Relaxed structures from a DFT study of interstitial Zn in GeSe (Pnma)

They can include metastable forms and reference structures, such as a clean host or a free molecule. Learned potentials proposed many of the starting structures, and made any amorphous part.

A periodic cell (Ge24Se24Zn, charge +1, net moment 1 μB), relaxed in DD-RSH-CAM:
49
Lattice="0 -3.7969 -9.0978 0 -11.3908 0 -10.9665 0 -4.5489" pbc="T T T"
Se -9.375 -12.163 -11.562
Se -9.271 -8.374 -11.553
Se -9.322 -4.598 -11.552
Ge -4.98 -12.043 -11.106
Ge -6.83 -8.377 -10.829
Ge -6.886 -4.539 -10.836
Ge -7.31 -12.189 -10.384
Ge -1.32 -8.511 -9.611
Ge -1.403 -4.738 -9.614
Se -7.218 -6.466 -9.196
Se -3.803 -8.568 -9.087
Se -3.884 -4.757 -9.148
Se -3.74 -12.329 -8.996
Se -7.427 -10.202 -9.024
Se -7.443 -2.763 -9.002
Ge -9.722 -6.495 -8.54
Ge -9.916 -10.272 -8.414
Ge -9.971 -2.752 -8.34
Ge -4.13 -6.672 -7.432
Ge -4.176 -2.955 -7.386
Ge -4.065 -10.341 -7.292
Se -1.526 -10.526 -6.994
Se -1.601 -6.597 -6.939
Se -1.64 -2.868 -6.948
Se -9.393 -12.186 -6.773
Se -9.338 -8.362 -6.841
Se -9.307 -4.662 -6.787
Ge -6.821 -12.157 -6.339
Ge -6.799 -8.354 -6.326
Ge -6.76 -4.574 -6.286
Ge -1.08 -8.579 -5.386
Ge -1.278 -12.381 -5.253
Ge -1.301 -4.712 -5.247
Se -3.542 -8.678 -4.877
Se -3.751 -12.443 -4.748
Se -3.797 -4.664 -4.692
Se -7.079 -10.262 -4.639
Se -7.041 -6.498 -4.59
Se -7.083 -2.662 -4.626
Ge -9.563 -10.346 -4.162
Ge -9.528 -6.412 -4.194
Ge -9.581 -2.687 -4.167
Zn -3.646 -6.649 -3.313
Ge -4.048 -10.424 -3.105
Ge -4.136 -2.847 -2.98
Se -1.688 -10.45 -2.267
Se -1.45 -6.615 -2.197
Se -1.679 -2.847 -2.229
Ge -1.211 -8.544 -0.611

A periodic cell (Ge24Se24Zn), relaxed in DD-RSH-CAM:
49
Lattice="0 -3.7969 -9.0978 0 -11.3908 0 -10.9665 0 -4.5489" pbc="T T T"
Ge -9.93 -14.157 -12.996
Se -9.186 -8.48 -11.472
Se -9.315 -12.216 -11.41
Se -9.371 -4.699 -11.437
Ge -6.664 -8.427 -10.915
Ge -6.897 -4.636 -10.871
Ge -6.928 -12.259 -10.731
Se -7.066 -10.346 -9.185
Se -7.059 -6.534 -9.211
Se -7.185 -2.773 -9.131
Se -3.774 -12.405 -9.029
Se -3.755 -8.545 -9.004
Se -3.484 -4.809 -8.847
Ge -9.591 -10.356 -8.673
Ge -9.567 -6.551 -8.683
Ge -9.681 -2.781 -8.582
Ge -4.027 -10.492 -7.349
Ge -3.918 -2.896 -7.273
Ge -3.977 -6.716 -7.144
Se -9.279 -12.239 -6.97
Se -9.284 -8.433 -7.002
Se -9.253 -4.691 -6.945
Se -1.55 -10.462 -6.775
Se -1.42 -2.873 -6.766
Se -1.467 -6.764 -6.739
Ge -6.827 -8.385 -6.399
Ge -6.787 -12.243 -6.325
Ge -6.772 -4.599 -6.289
Ge -1.289 -12.349 -5.075
Ge -1.225 -4.825 -5.077
Ge -1.31 -8.635 -5.018
Se -3.775 -12.467 -4.819
Se -7.351 -10.306 -4.774
Se -3.85 -8.43 -4.765
Se -3.706 -4.753 -4.73
Se -7.128 -6.543 -4.645
Se -7.171 -2.711 -4.6
Ge -9.605 -6.543 -4.065
Ge -9.657 -2.815 -4.043
Zn -5.368 -9.688 -3.291
Ge -4.125 -6.566 -3.064
Ge -4.055 -2.75 -2.838
Ge -4.034 -11.559 -2.388
Se -1.693 -6.662 -2.312
Se -1.705 -10.536 -2.243
Se -1.601 -2.854 -2.237
Ge -1.382 -8.565 -0.63
Ge -1.334 -4.785 -0.576
Ge -1.083 -0.953 -0.589

A periodic cell (Ge24Se24Zn), relaxed in HSE06:
49
Lattice="0 -3.7969 -9.0978 0 -11.3908 0 -10.9665 0 -4.5489" pbc="T T T"
Ge -9.889 -10.364 -13.013
Se -9.185 -4.687 -11.469
Se -9.363 -12.289 -11.44
Se -9.289 -8.432 -11.426
Ge -6.9 -12.239 -10.873
Ge -6.673 -4.631 -10.924
Ge -6.912 -8.483 -10.748
Se -7.067 -6.559 -9.214
Se -7.074 -2.749 -9.219
Se -7.191 -10.37 -9.143
Se -3.763 -8.599 -9.017
Se -3.75 -4.757 -8.993
Se -3.498 -12.403 -8.844
Ge -9.574 -6.572 -8.67
Ge -9.558 -2.758 -8.664
Ge -9.673 -10.373 -8.571
Ge -3.909 -10.49 -7.27
Ge -4.028 -6.691 -7.34
Ge -3.972 -2.915 -7.143
Se -9.272 -8.442 -6.955
Se -9.274 -4.653 -6.999
Se -9.25 -12.28 -6.935
Se -1.421 -10.464 -6.779
Se -1.556 -6.657 -6.785
Se -1.477 -2.974 -6.728
Ge -6.824 -4.589 -6.394
Ge -6.775 -12.199 -6.295
Ge -6.789 -8.445 -6.324
Ge -1.234 -12.411 -5.084
Ge -1.295 -8.549 -5.093
Ge -1.339 -4.846 -5.011
Se -3.763 -8.668 -4.818
Se -7.318 -6.504 -4.755
Se -3.698 -12.344 -4.717
Se -3.872 -4.634 -4.744
Se -7.133 -2.746 -4.653
Se -7.18 -10.309 -4.613
Ge -9.593 -2.746 -4.064
Ge -9.65 -10.408 -4.035
Zn -5.358 -5.89 -3.269
Ge -4.13 -2.763 -3.055
Ge -4.059 -10.31 -2.835
Ge -4.047 -7.733 -2.409
Se -1.702 -2.866 -2.312
Se -1.612 -10.432 -2.242
Se -1.718 -6.747 -2.238
Ge -1.107 -8.548 -0.577
Ge -1.394 -4.767 -0.636
Ge -1.354 -0.98 -0.591

A periodic cell (Ge24Se24Zn), relaxed in r2SCAN+rVV10:
49
Lattice="0 -3.7969 -9.0978 0 -11.3908 0 -10.9665 0 -4.5489" pbc="T T T"
Ge -9.91 -14.163 -13.019
Se -9.182 -8.481 -11.473
Se -9.278 -12.237 -11.428
Se -9.357 -4.689 -11.444
Ge -6.659 -8.427 -10.925
Ge -6.886 -4.639 -10.884
Ge -6.881 -12.282 -10.769
Se -7.067 -10.355 -9.214
Se -7.057 -6.541 -9.223
Se -7.178 -2.774 -9.148
Se -3.763 -12.393 -9.031
Se -3.751 -8.556 -8.998
Se -3.512 -4.806 -8.843
Ge -9.584 -10.366 -8.668
Ge -9.555 -6.551 -8.664
Ge -9.67 -2.779 -8.576
Ge -4.038 -10.488 -7.341
Ge -3.923 -2.887 -7.273
Ge -3.984 -6.724 -7.134
Se -9.278 -12.242 -6.951
Se -9.293 -8.446 -6.992
Se -9.253 -4.683 -6.932
Se -1.556 -10.451 -6.793
Se -1.427 -2.866 -6.779
Se -1.481 -6.768 -6.728
Ge -6.835 -8.389 -6.409
Ge -6.785 -12.232 -6.325
Ge -6.766 -4.611 -6.304
Ge -1.295 -12.339 -5.092
Ge -1.227 -4.813 -5.081
Ge -1.328 -8.645 -5.01
Se -3.77 -12.45 -4.812
Se -7.31 -10.293 -4.747
Se -3.871 -8.452 -4.728
Se -7.131 -6.548 -4.656
Se -3.703 -4.755 -4.697
Se -7.175 -2.717 -4.622
Ge -9.598 -6.549 -4.064
Ge -9.654 -2.81 -4.04
Zn -5.356 -9.702 -3.259
Ge -4.141 -6.578 -3.035
Ge -4.059 -2.722 -2.838
Ge -4.076 -11.528 -2.386
Se -1.698 -6.661 -2.307
Se -1.733 -10.532 -2.243
Se -1.602 -2.849 -2.248
Ge -1.382 -8.562 -0.631
Ge -1.343 -4.777 -0.584
Ge -1.102 -0.95 -0.583

A periodic cell (Ge24Se24Zn), relaxed in DD-RSH-CAM:
49
Lattice="0 -3.7969 -9.0978 0 -11.3908 0 -10.9665 0 -4.5489" pbc="T T T"
Ge -9.922 -10.365 -13.008
Se -9.185 -4.685 -11.461
Se -9.371 -12.287 -11.432
Se -9.307 -8.43 -11.414
Ge -6.897 -12.235 -10.877
Ge -6.658 -4.629 -10.926
Ge -6.921 -8.466 -10.735
Se -7.075 -6.542 -9.195
Se -7.069 -2.747 -9.22
Se -7.2 -10.37 -9.14
Se -3.762 -8.598 -9.022
Se -3.749 -4.765 -8.993
Se -3.484 -12.394 -8.846
Ge -9.594 -6.571 -8.663
Ge -9.563 -2.751 -8.664
Ge -9.69 -10.374 -8.572
Ge -3.92 -10.483 -7.268
Ge -4.037 -6.696 -7.33
Ge -3.982 -2.92 -7.144
Se -9.285 -4.644 -6.994
Se -9.253 -12.275 -6.927
Se -9.282 -8.449 -6.948
Se -1.421 -10.463 -6.78
Se -1.549 -6.657 -6.797
Se -1.474 -2.967 -6.744
Ge -6.826 -4.589 -6.401
Ge -6.764 -12.201 -6.294
Ge -6.785 -8.442 -6.326
Ge -1.221 -12.412 -5.087
Ge -1.285 -8.545 -5.095
Ge -1.311 -4.84 -5.024
Se -3.761 -8.668 -4.817
Se -7.34 -6.503 -4.761
Se -3.852 -4.637 -4.759
Se -3.699 -12.347 -4.723
Se -7.184 -10.308 -4.611
Se -7.131 -2.75 -4.647
Ge -9.604 -2.747 -4.06
Ge -9.661 -10.408 -4.03
Zn -5.358 -5.893 -3.272
Ge -4.134 -2.772 -3.058
Ge -4.056 -10.336 -2.84
Ge -4.037 -7.752 -2.384
Se -1.597 -10.438 -2.254
Se -1.7 -6.749 -2.252
Se -1.696 -2.865 -2.319
Ge -1.081 -8.549 -0.585
Ge -1.383 -4.769 -0.641
Ge -1.342 -0.98 -0.591

A periodic cell (Ge24Se24Zn), relaxed in r2SCAN+rVV10:
49
Lattice="0 -3.7969 -9.0978 0 -11.3908 0 -10.9665 0 -4.5489" pbc="T T T"
Ge -9.931 -10.366 -12.998
Se -9.185 -4.673 -11.475
Se -9.355 -12.287 -11.439
Se -9.286 -8.433 -11.427
Ge -6.874 -12.233 -10.881
Ge -6.655 -4.623 -10.935
Ge -6.885 -8.474 -10.767
Se -7.155 -10.367 -9.151
Se -7.05 -6.544 -9.218
Se -7.051 -2.744 -9.225
Se -3.765 -8.599 -9.025
Se -3.749 -4.767 -8.995
Se -3.504 -12.412 -8.83
Ge -9.572 -6.565 -8.68
Ge -9.552 -2.742 -8.673
Ge -9.65 -10.364 -8.596
Ge -3.927 -10.49 -7.279
Ge -4.045 -6.695 -7.338
Ge -3.979 -2.933 -7.138
Se -9.28 -8.443 -6.963
Se -9.295 -4.644 -7.003
Se -9.251 -12.263 -6.944
Se -1.429 -10.464 -6.763
Se -1.561 -6.659 -6.783
Se -1.476 -2.98 -6.721
Ge -6.836 -4.591 -6.419
Ge -6.765 -12.204 -6.311
Ge -6.785 -8.432 -6.337
Ge -1.244 -12.422 -5.071
Ge -1.31 -8.543 -5.078
Ge -1.331 -4.859 -4.999
Se -3.786 -8.671 -4.798
Se -7.324 -6.495 -4.768
Se -3.711 -12.352 -4.685
Se -3.872 -4.647 -4.713
Se -7.129 -2.75 -4.666
Se -7.17 -10.306 -4.633
Ge -9.592 -2.747 -4.061
Ge -9.647 -10.393 -4.045
Zn -5.381 -5.905 -3.286
Ge -4.124 -2.777 -3.023
Ge -4.068 -10.32 -2.813
Ge -4.097 -7.736 -2.391
Se -1.68 -2.866 -2.298
Se -1.602 -10.434 -2.25
Se -1.732 -6.745 -2.24
Ge -1.1 -8.549 -0.582
Ge -1.377 -4.781 -0.632
Ge -1.337 -0.972 -0.586

A periodic cell (Ge24Se24Zn, charge +1, atomic moments summing to 0.6 μB), relaxed in r2SCAN+rVV10:
49
Lattice="0 -3.7969 -9.0978 0 -11.3908 0 -10.9665 0 -4.5489" pbc="T T T"
Ge -9.626 -14.251 -13.052
Ge -9.654 -6.564 -13.096
Se -9.229 -8.576 -11.496
Se -9.322 -12.346 -11.396
Se -9.378 -4.75 -11.33
Ge -6.826 -12.347 -10.836
Ge -6.701 -8.492 -10.762
Ge -6.899 -4.697 -10.788
Ge -1.354 -12.506 -9.565
Ge -1.295 -8.674 -9.566
Ge -1.31 -4.854 -9.602
Ge -10.443 -8.869 -9.379
Se -6.99 -10.438 -9.17
Se -3.88 -12.548 -9.136
Se -3.848 -8.693 -9.141
Se -7.146 -6.625 -9.076
Se -3.859 -4.858 -9.143
Se -7.199 -2.813 -9.102
Ge -9.633 -2.876 -8.437
Ge -9.516 -6.696 -8.292
Zn -9.177 -10.445 -8.084
Ge -4.438 -10.645 -7.537
Ge -4.361 -6.779 -7.538
Ge -4.254 -3.02 -7.407
Se -1.903 -10.674 -6.903
Se -1.847 -6.711 -6.874
Se -9.303 -12.405 -6.745
Se -9.229 -4.663 -6.665
Se -1.748 -2.989 -6.721
Se -9.076 -8.44 -6.515
Ge -6.811 -12.346 -6.136
Ge -6.749 -4.673 -6.084
Ge -6.63 -8.476 -6.015
Ge -1.789 -8.705 -5.526
Ge -1.362 -12.46 -5.073
Ge -1.357 -4.867 -5.053
Se -7.115 -10.47 -4.453
Se -3.807 -12.511 -4.422
Se -3.866 -8.726 -4.367
Se -7.041 -6.562 -4.362
Se -3.792 -4.935 -4.389
Se -7.125 -2.795 -4.403
Ge -9.567 -6.8 -4.107
Ge -4.052 -10.699 -2.669
Ge -4.039 -6.79 -2.663
Ge -4.093 -3.031 -2.723
Se -1.557 -10.564 -2.222
Se -1.567 -6.808 -2.152
Se -1.6 -2.987 -2.157

A periodic cell (Ge24Se24Zn, charge +1, atomic moments summing to 0.6 μB), relaxed in r2SCAN+rVV10:
49
Lattice="0 -3.7969 -9.0978 0 -11.3908 0 -10.9665 0 -4.5489" pbc="T T T"
Se -9.263 -12.176 -11.552
Se -9.319 -8.393 -11.556
Se -9.371 -4.573 -11.561
Ge -4.967 -4.423 -11.115
Ge -6.824 -12.179 -10.834
Ge -6.885 -8.34 -10.842
Ge -7.281 -4.588 -10.421
Ge -1.336 -12.314 -9.618
Ge -1.411 -8.531 -9.62
Se -7.215 -10.267 -9.204
Se -3.888 -8.55 -9.15
Se -3.816 -12.368 -9.093
Se -7.425 -6.548 -9.024
Se -3.755 -4.731 -8.99
Se -7.409 -2.614 -9.036
Ge -9.719 -10.292 -8.545
Ge -9.959 -6.547 -8.356
Ge -9.902 -2.676 -8.427
Ge -4.127 -10.469 -7.436
Ge -4.175 -6.758 -7.379
Ge -4.065 -2.737 -7.288
Se -1.527 -2.929 -6.977
Se -1.601 -10.393 -6.931
Se -1.641 -6.67 -6.934
Se -9.334 -12.159 -6.848
Se -9.302 -8.457 -6.798
Se -9.391 -4.592 -6.783
Ge -6.797 -12.147 -6.331
Ge -6.759 -8.371 -6.29
Ge -6.823 -4.561 -6.342
Ge -1.081 -12.371 -5.367
Ge -1.308 -8.515 -5.231
Ge -1.285 -4.791 -5.24
Se -3.544 -12.459 -4.863
Se -3.801 -8.502 -4.654
Se -3.756 -4.847 -4.729
Se -7.027 -10.297 -4.587
Se -7.085 -6.459 -4.631
Se -7.079 -2.663 -4.643
Ge -9.513 -10.214 -4.191
Ge -9.577 -6.488 -4.163
Ge -9.561 -2.748 -4.162
Zn -3.661 -10.465 -3.307
Ge -4.057 -2.812 -3.089
Ge -4.137 -6.654 -2.974
Se -1.691 -2.848 -2.267
Se -1.497 -10.42 -2.204
Se -1.681 -6.646 -2.227
Ge -1.227 -0.947 -0.61
